Nb2MoW (Ama2)

This crystal was built from W (Pm-3n) by replacing 75% of the W by Nb in an ordered pattern, then replacing 33.3% of the Nb by Mo in an ordered pattern.

The geometry is from r2SCAN (500 eV cutoff) under symmetry constraints. Values from the hybrid HSE06, PBEsol and the machine-learned potential PET-OMat-S follow a separate relaxation.

Computing times, on virtual CPUs of a shared AMD EPYC server
Method | k-points | One run
r2SCAN | 7×7×7 | 70 s on 1 CPU
PBEsol | 7×7×7 | 50 s on 1 CPU
HSE06 | 6×6×6 | 84 s on 4 CPUs
PET-OMat-S | n/a | under 1 s on 1 CPU
One run is the wall time to compute the 8-atom cell from scratch, at fixed geometry with those k-points, plus any analysis of its bands, orbitals and charges, which differs between methods.

HSE06 tends to make a metal's bands too wide and its moments too large, so a GGA is often nearer to measurement. The density of states is a broadened average over interpolated bands, and can be 20% or more from the value at the Fermi level itself.

The crystal is orthorhombic (Ama2). Its primitive cell in fractional coordinates:
a, b, c = 5.147, 5.147, 5.167 Å; α, β, γ = 90°, 90°, 89.89°
W 0.0074 0.993 0
W 0.493 0.5074 0.5
Mo 0.2502 0.004 0.5
Mo 0.504 0.7502 0
Nb 0.7488 0.0032 0.5
Nb 0.5032 0.2488 0
Nb 0.9967 0.4967 0.75
Nb 0.9967 0.4967 0.25

Formation energy (eV/atom): r2SCAN gives 0.060, HSE06 gives 0.070, PBEsol gives 0.059, PET-OMat-S gives 0.058
Volume per atom (Å³): r2SCAN gives 17.11, HSE06 gives 16.92, PBEsol gives 16.74, PET-OMat-S gives 17.43
Bulk modulus (GPa): PBEsol gives 233, PET-OMat-S gives 213
Density of states within 0.4 eV of E_F (states/eV per atom): r2SCAN gives 0.92, HSE06 gives 0.78, PBEsol gives 0.96
Shear modulus (GPa): PBEsol gives 44, PET-OMat-S gives 60
Debye temperature from elasticity (K): PBEsol gives 257, PET-OMat-S gives 301

It has no band gap in r2SCAN, and the states at the Fermi level are mainly Nb d and W d. It has none in HSE06 either.

At 0 K, r2SCAN finds no imaginary vibration at the zone centre. In r2SCAN it is unstable against its elements.